Relaxed structures from a DFT study of Gd on Si's site in SiO2 (P3221)

They can include metastable forms and reference structures, such as a clean host or a free molecule. Learned potentials proposed many of the starting structures, and made any amorphous part.

A periodic cell (1 Gd, 48 O and 23 Si atoms, net moment 1 μB), relaxed in DD-RSH-CAM:
72
Lattice="-4.9196 -8.521 0 -9.8392 0 0 0 0 -10.8317" pbc="T T T"
Si -3.611 -6.256 -10.815
Si -6.14 -1.975 -10.801
O -9.615 -2.109 -10.398
O -11.976 -5.975 -10.288
O -7.057 -5.951 -10.091
O -4.76 -1.678 -10.081
O -9.501 -6.684 -9.776
O -2.303 -2.526 -9.844
O -7.184 -2.536 -9.693
O -4.588 -6.62 -9.6
Si -8.693 -2.671 -9.266
Si -10.98 -6.609 -9.2
Si -3.64 -2.154 -9.053
Si -6.01 -6.332 -8.929
O -11.48 -8.019 -8.775
O -9.07 -3.984 -8.488
O -4.12 -3.434 -8.251
O -6.444 -7.69 -8.216
O -9.117 -1.59 -8.068
O -3.351 -0.983 -8.03
O -10.952 -5.617 -7.915
O -5.956 -5.152 -7.851
Si -10.004 -4.524 -7.273
Si -2.422 -0.005 -7.202
Si -5.092 -4.016 -7.128
Gd -7.735 -0.037 -7.129
O -13.754 -6.917 -6.568
O -10.827 -3.341 -6.591
O -6.051 -2.862 -6.55
O -8.281 -7.565 -6.371
O -9.036 -5.108 -6.166
O -1.498 -0.837 -6.202
O -4.231 -4.518 -5.875
Si -10.887 -2.183 -5.483
O -6.488 -0.506 -5.544
Si -8.548 -6.384 -5.351
Si -3.748 -5.958 -5.353
Si -5.993 -1.942 -5.208
O -9.406 -1.929 -4.905
O -12.086 -5.952 -4.769
O -4.493 -1.897 -4.697
O -7.203 -5.99 -4.601
O -9.664 -6.833 -4.319
O -2.04 -2.552 -4.286
O -4.66 -6.449 -4.139
O -6.991 -2.59 -4.12
Si -11.08 -6.521 -3.663
Si -8.475 -2.281 -3.63
Si -3.458 -2.297 -3.577
Si -6.106 -6.369 -3.514
O -11.628 -7.796 -2.894
O -6.464 -7.791 -2.896
O -9.052 -3.584 -2.937
O -4.013 -3.591 -2.83
O -8.512 -1.075 -2.581
O -10.844 -5.42 -2.54
O -3.349 -1.099 -2.522
O -6.055 -5.245 -2.388
Si -9.972 -4.3 -1.859
Si -12.544 -8.511 -1.814
Si -7.395 -8.492 -1.818
Si -5.023 -4.208 -1.759
O -11.034 -3.257 -1.27
O -8.278 -7.37 -1.117
O -5.914 -3.089 -1.073
O -13.459 -7.451 -1.049
O -9.001 -4.89 -0.721
O -4.138 -4.922 -0.656
O -6.717 -0.703 -0.71
O -1.584 -0.698 -0.712
Si -1.266 -2.142 -0.149
Si -8.44 -6.222 -0.018

A periodic cell (48 O and 24 Si atoms), relaxed in DD-RSH-CAM:
72
Lattice="-4.9196 -8.521 0 -9.8392 0 0 0 0 -10.8317" pbc="T T T"
Si -13.434 -6.303 -10.827
Si -8.505 -6.318 -10.827
Si -10.95 -2.045 -10.821
Si -6.043 -2.046 -10.829
O -7.095 -6.062 -10.142
O -12.026 -6.029 -10.142
O -9.538 -1.759 -10.149
O -4.628 -1.8 -10.147
O -9.563 -6.692 -9.699
O -4.637 -6.742 -9.705
O -7.087 -2.48 -9.706
O -2.16 -2.438 -9.69
Si -10.979 -6.452 -9.019
Si -6.045 -6.476 -9.019
Si -8.499 -2.206 -9.026
Si -3.581 -2.204 -9.016
O -11.447 -7.788 -8.298
O -6.515 -7.805 -8.281
O -9.001 -3.535 -8.314
O -4.04 -3.538 -8.284
O -5.925 -5.297 -7.955
O -10.868 -5.291 -7.934
O -8.366 -1.056 -7.937
O -3.485 -1.031 -7.943
Si -12.382 -8.487 -7.217
Si -7.485 -8.48 -7.213
Si -9.944 -4.211 -7.223
Si -5.003 -4.229 -7.224
O -13.324 -7.41 -6.525
O -8.414 -7.375 -6.549
O -10.866 -3.113 -6.536
O -5.935 -3.132 -6.545
O -9.048 -4.904 -6.103
O -4.129 -4.937 -6.098
O -6.561 -0.659 -6.1
O -1.694 -0.654 -6.081
Si -8.566 -6.26 -5.425
Si -3.651 -6.287 -5.409
Si -6.088 -2.016 -5.42
Si -1.18 -2 -5.409
O -12.097 -6.036 -4.687
O -7.171 -6.016 -4.705
O -4.692 -1.777 -4.694
O -9.62 -1.738 -4.704
O -4.72 -6.762 -4.331
O -9.629 -6.743 -4.343
O -7.165 -2.49 -4.346
O -2.225 -2.496 -4.313
Si -11.018 -6.494 -3.612
Si -6.113 -6.492 -3.615
Si -8.555 -2.223 -3.619
Si -3.628 -2.248 -3.609
O -11.477 -7.841 -2.904
O -6.605 -7.829 -2.913
O -9.049 -3.565 -2.927
O -4.106 -3.596 -2.917
O -10.868 -5.357 -2.509
O -5.951 -5.36 -2.507
O -8.385 -1.105 -2.499
O -3.489 -1.12 -2.496
Si -9.921 -4.288 -1.809
Si -5.018 -4.282 -1.807
Si -7.462 -0.019 -1.795
Si -2.558 -0.038 -1.8
O -13.306 -7.463 -1.077
O -5.93 -3.196 -1.091
O -8.401 -7.518 -1.034
O -10.825 -3.24 -1.029
O -8.947 -5.003 -0.77
O -1.584 -0.734 -0.753
O -4.09 -4.977 -0.717
O -6.527 -0.707 -0.705

A periodic cell (1 Gd, 48 O and 23 Si atoms, charge +3), relaxed in HSE06:
72
Lattice="-4.9196 -8.521 0 -9.8392 0 0 0 0 -10.8317" pbc="T T T"
Si -8.665 -6.294 -10.786
Si -6.167 -2.19 -10.781
O -12.04 -5.702 -10.183
O -9.576 -2.144 -10.072
O -4.766 -1.849 -10.094
O -7.296 -5.885 -10.043
O -7.104 -3.071 -9.814
O -2.301 -2.723 -9.822
O -9.728 -6.768 -9.662
O -4.721 -6.168 -9.72
Gd -9.148 -0.03 -9.088
Si -11.114 -6.321 -9.019
Si -6.177 -6.088 -8.96
Si -8.458 -2.821 -8.983
Si -3.614 -2.21 -9.034
O -11.93 -7.725 -8.519
O -6.269 -7.608 -8.288
O -9.017 -4.168 -8.341
O -3.244 -0.894 -8.199
O -4.088 -3.382 -8.053
O -8.361 -1.606 -7.976
O -6.094 -5.051 -7.763
O -11.087 -5.454 -7.69
Si -7.368 -8.399 -7.277
O -11.956 -7.93 -7.112
Si -10.007 -4.417 -7.079
Si -4.942 -4.214 -7
O -13.302 -7.676 -6.746
O -8.407 -7.372 -6.637
O -10.771 -3.085 -6.619
O -3.947 -5.151 -6.159
O -1.498 -0.585 -6.189
O -5.741 -3.287 -5.952
O -9.216 -5.028 -5.828
Si -13.39 -6.538 -5.476
Si -10.814 -1.947 -5.489
Si -8.579 -6.419 -5.336
O -11.967 -6.505 -4.783
O -9.399 -1.699 -4.784
O -7.109 -6.191 -4.744
O -4.45 -1.312 -4.677
Si -5.583 -2.465 -4.627
O -4.659 -7.001 -4.415
O -2.032 -2.395 -4.324
O -9.504 -7.056 -4.173
O -6.947 -2.143 -3.94
Si -6.034 -6.636 -3.653
Si -10.945 -6.685 -3.552
Si -3.382 -1.964 -3.629
Si -8.51 -2.098 -3.51
O -4.492 -3.297 -3.411
O -8.911 -3.536 -2.922
O -6.462 -7.908 -2.768
O -5.882 -5.365 -2.66
O -10.894 -5.296 -2.748
O -11.447 -7.833 -2.524
O -8.612 -0.955 -2.369
O -3.255 -1.268 -2.213
Si -5.078 -4.153 -2.045
Si -9.962 -4.269 -1.947
Si -12.527 -8.518 -1.564
Si -2.406 -0.031 -1.578
O -10.944 -3.157 -1.304
O -5.949 -3.061 -1.294
O -3.913 -4.73 -1.09
O -8.363 -7.517 -0.947
O -9.175 -5.009 -0.754
O -13.446 -7.423 -0.741
O -1.438 -0.66 -0.417
O -6.934 -0.808 -0.326
Si -3.604 -5.934 -0.08
Si -11.019 -2.227 -0.017

A periodic cell (1 Gd, 48 O and 23 Si atoms, charge +2, net moment 1 μB), relaxed in HSE06:
72
Lattice="-4.9196 -8.521 0 -9.8392 0 0 0 0 -10.8317" pbc="T T T"
Si -10.767 -2.043 -10.548
O -7.312 -6.019 -10.27
O -12.075 -5.724 -10.227
O -4.668 -1.797 -10.083
O -7.103 -2.63 -9.916
O -9.757 -6.842 -9.719
O -4.731 -6.494 -9.655
O -2.148 -2.45 -9.607
O -9.516 -1.543 -9.497
Si -11.201 -6.482 -9.076
Si -6.258 -6.185 -9.127
Si -3.599 -2.196 -8.959
Si -8.316 -2.563 -8.925
O -12.073 -7.712 -8.555
O -8.996 -3.946 -8.554
O -6.508 -7.554 -8.25
O -6.176 -4.953 -8.112
O -3.996 -3.517 -8.116
Gd -13.98 -8.196 -7.916
O -3.454 -0.956 -7.939
O -10.966 -5.477 -7.822
O -7.952 -1.772 -7.451
Si -9.91 -4.412 -7.281
Si -7.444 -8.429 -7.199
Si -4.944 -4.425 -7.205
O -6.592 -1.534 -7.038
O -4.157 -5.775 -6.653
O -10.633 -3.127 -6.645
O -1.27 -0.618 -6.411
O -8.391 -7.554 -6.281
O -8.915 -4.995 -6.174
O -5.543 -3.681 -5.929
O -13.16 -8.012 -5.724
Si -1.198 -2.032 -5.551
Si -6.19 -2.254 -5.537
Si -13.4 -6.411 -5.264
Si -8.5 -6.269 -5.305
O -2.641 -2.387 -4.972
O -11.999 -5.829 -4.811
O -7.039 -6.038 -4.703
O -7.494 -2.41 -4.662
O -5.043 -1.48 -4.7
O -9.986 -1.782 -4.381
O -4.603 -6.576 -4.087
O -9.559 -6.513 -4.129
Si -3.787 -2.14 -3.868
Si -8.625 -2.094 -3.571
Si -6.096 -6.397 -3.462
Si -11.006 -6.137 -3.542
O -4.198 -3.561 -3.213
O -6.518 -7.748 -2.731
O -11.486 -7.405 -2.697
O -11.02 -4.778 -2.665
O -8.793 -3.411 -2.676
O -3.237 -1.227 -2.67
O -8.29 -0.843 -2.629
O -6.089 -5.191 -2.417
Si -5.062 -4.058 -1.94
Si -2.405 -0.205 -1.751
Si -12.426 -8.285 -1.74
Si -9.801 -4.234 -1.746
O -5.876 -2.798 -1.375
O -9.097 -5.536 -1.165
O -13.497 -7.298 -1.033
O -8.386 -7.989 -0.803
O -1.314 -0.887 -0.751
O -4.173 -4.688 -0.741
O -6.634 -0.47 -0.569
O -10.245 -3.319 -0.503
Si -8.693 -6.604 -0.064
Si -6.044 -1.883 -0.072
Si -3.666 -6.036 -0.04

A periodic cell (1 Gd, 48 O and 23 Si atoms, charge +1), relaxed in HSE06:
72
Lattice="-4.9196 -8.521 0 -9.8392 0 0 0 0 -10.8317" pbc="T T T"
Si -10.788 -2.043 -10.549
O -12.036 -5.706 -10.262
O -7.25 -6.045 -10.247
O -4.715 -1.785 -10.067
O -7.151 -2.629 -9.914
O -9.711 -6.831 -9.755
O -4.681 -6.454 -9.624
O -2.199 -2.451 -9.643
O -9.562 -1.562 -9.489
Si -11.176 -6.524 -9.13
Si -6.202 -6.19 -9.088
Si -3.628 -2.181 -8.958
Si -8.364 -2.56 -8.919
O -12.018 -7.791 -8.711
O -9.022 -3.959 -8.553
O -6.457 -7.55 -8.205
O -6.158 -4.947 -8.082
O -4.009 -3.481 -8.082
O -3.458 -0.912 -7.981
Gd -13.864 -8.154 -7.772
O -10.955 -5.546 -7.844
O -7.964 -1.807 -7.443
Si -9.923 -4.468 -7.287
Si -7.415 -8.442 -7.2
Si -4.923 -4.429 -7.159
O -6.59 -1.59 -7.07
O -4.125 -5.753 -6.63
O -10.668 -3.208 -6.626
O -1.293 -0.695 -6.422
O -8.356 -7.583 -6.255
O -8.909 -5.038 -6.19
O -5.544 -3.674 -5.896
O -13.225 -8.015 -5.758
Si -1.23 -2.09 -5.554
Si -6.205 -2.245 -5.542
Si -13.373 -6.527 -5.259
Si -8.477 -6.29 -5.293
O -2.682 -2.428 -4.984
O -11.988 -5.842 -4.797
O -7.019 -6.034 -4.697
O -7.516 -2.395 -4.673
O -5.065 -1.46 -4.697
O -10.041 -1.853 -4.361
O -9.533 -6.525 -4.115
O -4.55 -6.415 -4.021
Si -3.809 -2.132 -3.874
Si -10.998 -6.14 -3.556
Si -8.647 -2.066 -3.585
Si -6.048 -6.36 -3.462
O -4.229 -3.523 -3.176
O -6.461 -7.737 -2.751
O -11.459 -7.397 -2.673
O -10.97 -4.786 -2.662
O -3.22 -1.189 -2.714
O -8.319 -0.796 -2.664
O -8.77 -3.361 -2.648
O -6.136 -5.174 -2.384
Si -5.087 -4.057 -1.919
Si -12.441 -8.266 -1.754
Si -2.372 -0.186 -1.788
Si -9.771 -4.217 -1.742
O -5.903 -2.805 -1.345
O -9.011 -5.48 -1.147
O -13.501 -7.279 -1.034
O -8.35 -7.957 -0.847
O -1.314 -0.897 -0.775
O -4.173 -4.682 -0.736
O -6.662 -0.479 -0.593
O -10.269 -3.323 -0.504
Si -8.63 -6.583 -0.075
Si -6.089 -1.879 -0.057
Si -3.648 -6.024 -0.029

A periodic cell (1 Gd, 48 O and 23 Si atoms, charge +3), relaxed in DD-RSH-CAM:
72
Lattice="-4.9196 -8.521 0 -9.8392 0 0 0 0 -10.8317" pbc="T T T"
Si -8.673 -6.318 -10.768
Si -6.171 -2.215 -10.79
O -12.125 -5.689 -10.138
O -9.643 -2.145 -10.01
O -4.83 -1.885 -10.019
O -7.372 -5.896 -9.945
O -7.181 -3.06 -9.895
O -2.368 -2.692 -9.864
O -4.795 -6.204 -9.791
O -9.807 -6.738 -9.719
Gd -9.172 -0.015 -9.065
Si -11.152 -6.29 -9.03
Si -6.188 -6.078 -8.953
Si -8.47 -2.803 -9.002
Si -3.628 -2.185 -9.024
O -11.99 -7.642 -8.488
O -6.264 -7.569 -8.255
O -8.996 -4.121 -8.319
O -3.193 -0.862 -8.26
O -4.051 -3.304 -7.984
O -8.304 -1.592 -8.031
O -6.006 -5.01 -7.817
O -11.046 -5.421 -7.73
Si -7.333 -8.418 -7.292
O -11.975 -7.851 -7.126
Si -9.971 -4.428 -7.085
Si -4.891 -4.204 -7.001
O -13.291 -7.657 -6.737
O -8.357 -7.45 -6.589
O -10.711 -3.131 -6.553
O -1.453 -0.654 -6.272
O -3.913 -5.172 -6.216
O -9.195 -5.111 -5.889
O -5.673 -3.36 -5.896
Si -13.412 -6.531 -5.486
Si -10.814 -1.967 -5.485
Si -8.604 -6.478 -5.338
O -12.045 -6.488 -4.723
O -7.189 -6.238 -4.674
O -9.447 -1.723 -4.718
Si -5.593 -2.502 -4.603
O -4.507 -1.331 -4.647
O -4.731 -6.966 -4.493
O -2.091 -2.347 -4.378
O -9.588 -7.074 -4.23
O -6.971 -2.212 -3.971
Si -6.047 -6.614 -3.659
Si -10.969 -6.651 -3.558
Si -3.405 -1.935 -3.641
Si -8.502 -2.088 -3.494
O -4.487 -3.259 -3.378
O -10.824 -5.262 -2.8
O -8.908 -3.473 -2.836
O -6.422 -7.834 -2.706
O -5.848 -5.317 -2.743
O -11.452 -7.741 -2.487
O -8.534 -0.907 -2.414
O -3.212 -1.204 -2.269
Si -5.045 -4.165 -2.058
Si -9.934 -4.281 -1.929
Si -12.487 -8.504 -1.563
Si -2.366 -0.021 -1.575
O -5.875 -3.105 -1.255
O -10.916 -3.232 -1.226
O -3.924 -4.818 -1.129
O -8.29 -7.547 -0.867
O -9.145 -5.08 -0.8
O -13.396 -7.466 -0.682
O -1.416 -0.715 -0.465
O -6.877 -0.844 -0.404
Si -3.635 -5.97 -0.082
Si -11.038 -2.25 -0.003

A periodic cell (1 Gd, 48 O and 23 Si atoms, charge +2, net moment 1 μB), relaxed in DD-RSH-CAM:
72
Lattice="-4.9196 -8.521 0 -9.8392 0 0 0 0 -10.8317" pbc="T T T"
Si -10.802 -2.08 -10.582
O -12.15 -5.735 -10.223
O -7.361 -6.035 -10.149
O -4.737 -1.796 -9.993
O -7.179 -2.586 -9.936
O -9.823 -6.801 -9.815
O -4.768 -6.543 -9.702
O -2.209 -2.457 -9.688
O -9.579 -1.578 -9.508
Si -11.222 -6.452 -9.118
Si -6.239 -6.194 -9.097
Si -3.597 -2.174 -8.958
Si -8.363 -2.546 -8.932
O -12.054 -7.673 -8.57
O -8.988 -3.906 -8.485
O -6.456 -7.509 -8.16
O -6.062 -4.944 -8.15
O -3.968 -3.443 -8.055
Gd -13.951 -8.183 -7.957
O -3.354 -0.922 -8.002
O -10.957 -5.434 -7.904
O -7.955 -1.722 -7.505
Si -9.91 -4.437 -7.273
Si -7.375 -8.456 -7.185
Si -4.901 -4.392 -7.2
O -6.624 -1.633 -7.061
O -4.113 -5.706 -6.625
O -10.618 -3.213 -6.539
O -1.223 -0.693 -6.445
O -8.311 -7.647 -6.222
O -8.931 -5.135 -6.247
O -5.566 -3.697 -5.946
O -13.163 -7.941 -5.726
Si -6.226 -2.299 -5.546
Si -11.025 -2.058 -5.53
Si -8.54 -6.349 -5.314
Si -13.438 -6.353 -5.235
O -2.639 -2.312 -4.956
O -12.077 -5.799 -4.703
O -7.533 -2.432 -4.696
O -5.083 -1.545 -4.707
O -7.154 -6.054 -4.622
O -9.986 -1.806 -4.363
O -9.659 -6.574 -4.217
O -4.702 -6.563 -4.152
Si -3.795 -2.085 -3.87
Si -8.617 -2.08 -3.579
Si -6.138 -6.368 -3.456
Si -11.017 -6.127 -3.526
O -4.15 -3.475 -3.151
O -6.498 -7.681 -2.651
O -10.896 -4.778 -2.679
O -3.279 -1.092 -2.735
O -8.214 -0.807 -2.719
O -11.492 -7.338 -2.627
O -8.77 -3.324 -2.61
O -6.071 -5.113 -2.504
Si -5.031 -4.057 -1.948
Si -12.393 -8.308 -1.752
Si -2.406 -0.181 -1.758
Si -9.734 -4.222 -1.728
O -5.81 -2.857 -1.277
O -9.001 -5.502 -1.162
O -13.464 -7.394 -0.983
O -8.318 -7.957 -0.761
O -4.181 -4.807 -0.821
O -1.352 -0.979 -0.828
O -6.6 -0.532 -0.635
O -10.237 -3.359 -0.481
Si -8.68 -6.582 -0.059
Si -3.694 -6.103 -0.06
Si -6.056 -1.904 -0.041

A periodic cell (1 Gd, 48 O and 23 Si atoms, charge +1), relaxed in DD-RSH-CAM:
72
Lattice="-4.9196 -8.521 0 -9.8392 0 0 0 0 -10.8317" pbc="T T T"
Si -10.822 -2.086 -10.59
O -12.119 -5.719 -10.251
O -7.309 -6.055 -10.135
O -4.78 -1.78 -9.969
O -9.782 -6.78 -9.855
O -7.222 -2.583 -9.932
O -4.727 -6.508 -9.674
O -2.259 -2.46 -9.731
O -9.625 -1.606 -9.512
Si -11.196 -6.482 -9.165
Si -6.195 -6.203 -9.064
Si -3.621 -2.166 -8.958
Si -8.408 -2.537 -8.925
O -11.995 -7.74 -8.698
O -9.003 -3.914 -8.477
O -6.416 -7.516 -8.128
O -6.053 -4.946 -8.119
O -3.979 -3.423 -8.037
O -3.354 -0.898 -8.033
O -10.942 -5.485 -7.927
Gd -13.833 -8.113 -7.764
O -7.973 -1.74 -7.499
Si -9.916 -4.481 -7.274
Si -7.351 -8.473 -7.189
Si -4.886 -4.397 -7.161
O -6.634 -1.677 -7.084
O -4.092 -5.688 -6.605
O -10.638 -3.279 -6.518
O -1.248 -0.763 -6.456
O -8.923 -5.175 -6.259
O -8.279 -7.675 -6.205
O -5.565 -3.681 -5.924
O -13.236 -7.945 -5.761
Si -6.238 -2.283 -5.55
Si -11.045 -2.104 -5.529
Si -8.517 -6.372 -5.307
Si -13.406 -6.482 -5.244
O -2.663 -2.355 -4.955
O -12.064 -5.821 -4.696
O -7.542 -2.424 -4.694
O -5.093 -1.528 -4.707
O -7.131 -6.055 -4.624
O -10.022 -1.853 -4.349
O -9.629 -6.593 -4.205
O -4.647 -6.403 -4.084
Si -3.809 -2.083 -3.873
Si -8.63 -2.05 -3.591
Si -6.097 -6.332 -3.457
Si -11.01 -6.14 -3.545
O -4.182 -3.443 -3.119
O -3.26 -1.067 -2.77
O -6.452 -7.671 -2.672
O -10.853 -4.792 -2.692
O -8.234 -0.775 -2.733
O -11.46 -7.335 -2.603
O -8.759 -3.28 -2.593
O -6.124 -5.093 -2.468
Si -5.057 -4.054 -1.929
Si -12.402 -8.29 -1.759
Si -2.377 -0.166 -1.791
Si -9.715 -4.209 -1.735
O -8.933 -5.455 -1.158
O -5.828 -2.858 -1.244
O -13.468 -7.374 -0.989
O -1.351 -0.987 -0.852
O -8.283 -7.928 -0.8
O -4.186 -4.804 -0.818
O -6.625 -0.535 -0.645
O -10.271 -3.371 -0.495
Si -8.624 -6.558 -0.075
Si -3.682 -6.093 -0.05
Si -6.095 -1.897 -0.022

A periodic cell (1 Gd, 48 O and 23 Si atoms, charge +1), relaxed in r2SCAN:
72
Lattice="-4.9196 -8.521 0 -9.8392 0 0 0 0 -10.8317" pbc="T T T"
Si -10.785 -2.026 -10.538
O -7.247 -6.045 -10.267
O -12.027 -5.711 -10.258
O -4.702 -1.779 -10.078
O -7.138 -2.625 -9.91
O -9.703 -6.847 -9.735
O -4.678 -6.452 -9.616
O -2.189 -2.445 -9.624
O -9.552 -1.55 -9.483
Si -11.176 -6.54 -9.12
Si -6.21 -6.196 -9.096
Si -3.632 -2.189 -8.955
Si -8.356 -2.56 -8.916
O -12.036 -7.805 -8.706
O -9.023 -3.965 -8.567
O -6.473 -7.565 -8.225
O -6.179 -4.959 -8.075
O -4.02 -3.507 -8.104
O -3.477 -0.934 -7.951
Gd -13.883 -8.175 -7.777
O -10.957 -5.559 -7.833
O -7.976 -1.816 -7.428
Si -9.926 -4.466 -7.294
Si -7.43 -8.44 -7.201
Si -4.931 -4.442 -7.162
O -6.564 -1.563 -7.067
O -10.675 -3.194 -6.655
O -4.134 -5.771 -6.632
O -1.295 -0.679 -6.416
O -8.365 -7.564 -6.261
O -8.912 -5.013 -6.179
O -5.534 -3.67 -5.896
O -13.222 -8.037 -5.762
Si -1.226 -2.085 -5.564
Si -6.19 -2.235 -5.539
Si -13.363 -6.54 -5.265
Si -8.466 -6.271 -5.292
O -2.675 -2.437 -4.986
O -11.971 -5.851 -4.818
O -6.992 -6.026 -4.717
O -7.498 -2.392 -4.663
O -5.049 -1.45 -4.69
O -10.031 -1.856 -4.374
O -9.51 -6.502 -4.095
O -4.528 -6.427 -4.013
Si -3.799 -2.143 -3.87
Si -10.993 -6.136 -3.559
Si -8.642 -2.07 -3.585
Si -6.035 -6.366 -3.467
O -4.234 -3.54 -3.184
O -6.469 -7.748 -2.773
O -11.463 -7.403 -2.69
O -10.994 -4.78 -2.659
O -8.776 -3.378 -2.661
O -3.206 -1.219 -2.695
O -8.329 -0.803 -2.652
O -6.134 -5.187 -2.376
Si -5.094 -4.054 -1.915
Si -12.448 -8.258 -1.756
Si -2.373 -0.185 -1.786
Si -9.786 -4.213 -1.741
O -5.912 -2.791 -1.359
O -9.041 -5.48 -1.135
O -13.509 -7.259 -1.046
O -8.367 -7.954 -0.861
O -1.312 -0.866 -0.751
O -4.179 -4.662 -0.718
O -6.663 -0.461 -0.587
O -10.271 -3.299 -0.511
Si -8.64 -6.587 -0.074
Si -6.084 -1.866 -0.061
Si -3.648 -6.014 -0.023
